Li4PdCdIn2 (R3m)

The starting structure is that of Li2AgSn (F-43m), with Ag replaced by equal parts of Pd and Cd and Sn replaced by In in one ordered arrangement.

VASP relaxed the cell in PBE, with PBE PAW potentials (Li_sv, Pd, Cd, In_d), a 520 eV cutoff, Gaussian smearing of 0.1 eV. A copy was also relaxed with the machine-learned potential PET-OMAD-S.

Computing times, on virtual CPUs of a shared server
Method | k-points | One run
PBE (VASP) | 9×9×9 | 5.4 min on 1 CPU
LAK (VASP) | 9×9×9 | 8.3 min on 4 CPUs
PET-OMAD-S | n/a | under 1 s on 1 CPU
One run is the wall time to compute the 8-atom cell from scratch, at fixed geometry with those k-points, plus any analysis of its bands, orbitals and charges, which differs between methods.

The density of states is a broadened average over interpolated bands, and can be 20% or more from the value at the Fermi level itself.

The crystal is trigonal, R3m (No. 160, hexagonal axes), with a = 4.647 Å, c = 22.983 Å. Its sites are Li 3a (0, 0, 0.1251), 3a (0, 0, 0.7463), 3a (0, 0, 0.6261), 3a (0, 0, 0.2542); Pd 3a (0, 0, 0.3735); Cd 3a (0, 0, 0.8761); In 3a (0, 0, 0.0054), 3a (0, 0, 0.4934).

Property | PBE | PET-OMAD-S
Formation energy (eV/atom) | −0.390 | −0.402
Volume per atom (Å³) | 17.91 | 17.01
Bulk modulus (GPa) | n/a | 52
Density of states at E_F (states/eV per atom) | 0.34 | n/a

It has no band gap in PBE.

At 0 K, PET-OMAD-S finds no imaginary vibration in a supercell of 64 atoms.